Relaxed structures: VSe

Films of VSe with (11-20) faces were cut to different thicknesses. Each has the bulk's composition, and bare surfaces. The in-plane lattice was held at the bulk's, and all atoms relaxed.

VSe (P63/mmc), spin-polarized, not the ground state, relaxed in PBEsol (GPAW):
{"group": "P6_3/mmc", "cell": {"a": 3.659, "c": 5.776}, "sites": [["Se", "2c", "1/3", "2/3", 0.25], ["V", "2a", 0, 0, 0]]}

VSe (P63/mmc), spin-polarized, not the ground state, relaxed in PBE (CP2K):
{"group": "P6_3/mmc", "cell": {"a": 3.778, "c": 5.9}, "sites": [["Se", "2c", "1/3", "2/3", 0.25], ["V", "2a", 0, 0, 0]]}

The (11-20) surface of VSe (P63/mmc), 3.6 Å film, spin-polarized, not the ground state, relaxed in PBEsol (GPAW):
8
Lattice="5.7756 0 0 0 6.3393 0 0 0 14.8243" pbc="T T F"
Se 4.332 1.585 6.152
Se 1.444 4.754 6.152
V 0 0 7.412
V 2.888 0 7.412
V 0 3.17 7.412
V 2.888 3.17 7.412
Se 1.444 1.585 8.672
Se 4.332 4.754 8.672

The (11-20) surface of VSe (P63/mmc), 3.6 Å film, spin-polarized, not the ground state, relaxed in PBE (CP2K):
8
Lattice="5.8999 0 0 0 6.5437 0 0 0 14.8243" pbc="T T F"
Se 4.425 1.636 6.153
Se 1.475 4.908 6.153
V 0 0 7.412
V 2.95 0 7.412
V 0 3.272 7.412
V 2.95 3.272 7.412
Se 1.475 1.636 8.672
Se 4.425 4.908 8.672

The (11-20) surface of VSe (P63/mmc), 5.5 Å film, spin-polarized, not the ground state, relaxed in PBEsol (GPAW):
12
Lattice="5.7756 0 0 0 6.3393 0 0 0 16.6486" pbc="T T F"
Se 4.332 1.268 6.438
Se 1.444 5.071 6.438
V 0 3.17 7.173
V 2.888 3.17 7.173
V 0 0 8.324
V 2.888 0 8.324
Se 1.444 1.789 8.324
Se 4.332 4.551 8.324
V 0 3.17 9.475
V 2.888 3.17 9.475
Se 4.332 1.268 10.211
Se 1.444 5.071 10.211

The (11-20) surface of VSe (P63/mmc), 5.5 Å film, spin-polarized, not the ground state, relaxed in PBE (CP2K):
12
Lattice="5.8999 0 0 0 6.5437 0 0 0 16.6486" pbc="T T F"
Se 4.425 1.357 6.413
Se 1.475 5.186 6.413
V 0 3.272 7.188
V 2.95 3.272 7.188
V 0 0 8.324
V 2.95 0 8.324
Se 1.475 1.834 8.324
Se 4.425 4.71 8.324
V 0 3.272 9.46
V 2.95 3.272 9.46
Se 4.425 1.357 10.236
Se 1.475 5.186 10.236

The (11-20) surface of VSe (P63/mmc), 7.3 Å film, spin-polarized, not the ground state, relaxed in PBEsol (GPAW):
16
Lattice="5.7756 0 0 0 6.3393 0 0 0 18.4729" pbc="T T F"
Se 4.332 1.283 6.249
Se 1.444 5.056 6.249
V 0 3.17 7.007
V 2.888 3.17 7.007
V 0 0 7.963
V 2.888 0 7.963
Se 1.444 2.017 8.565
Se 4.332 4.322 8.565
Se 4.332 1.153 9.908
Se 1.444 5.187 9.908
V 0 3.17 10.51
V 2.888 3.17 10.51
V 0 0 11.466
V 2.888 0 11.466
Se 1.444 1.886 12.224
Se 4.332 4.453 12.224

The (11-20) surface of VSe (P63/mmc), 7.3 Å film, spin-polarized, not the ground state, relaxed in PBE (CP2K) (doubtful):
16
Lattice="5.8999 0 0 0 6.5437 0 0 0 18.4729" pbc="T T F"
Se 4.425 1.297 6.19
Se 1.475 5.247 6.19
V 0 3.272 6.862
V 2.95 3.272 6.862
V 0 0 7.97
V 2.95 0 7.97
Se 1.475 2.099 8.486
Se 4.425 4.445 8.486
Se 4.425 1.173 9.987
Se 1.475 5.37 9.987
V 0 3.272 10.503
V 2.95 3.272 10.503
V 0 0 11.611
V 2.95 0 11.611
Se 1.475 1.975 12.283
Se 4.425 4.569 12.283
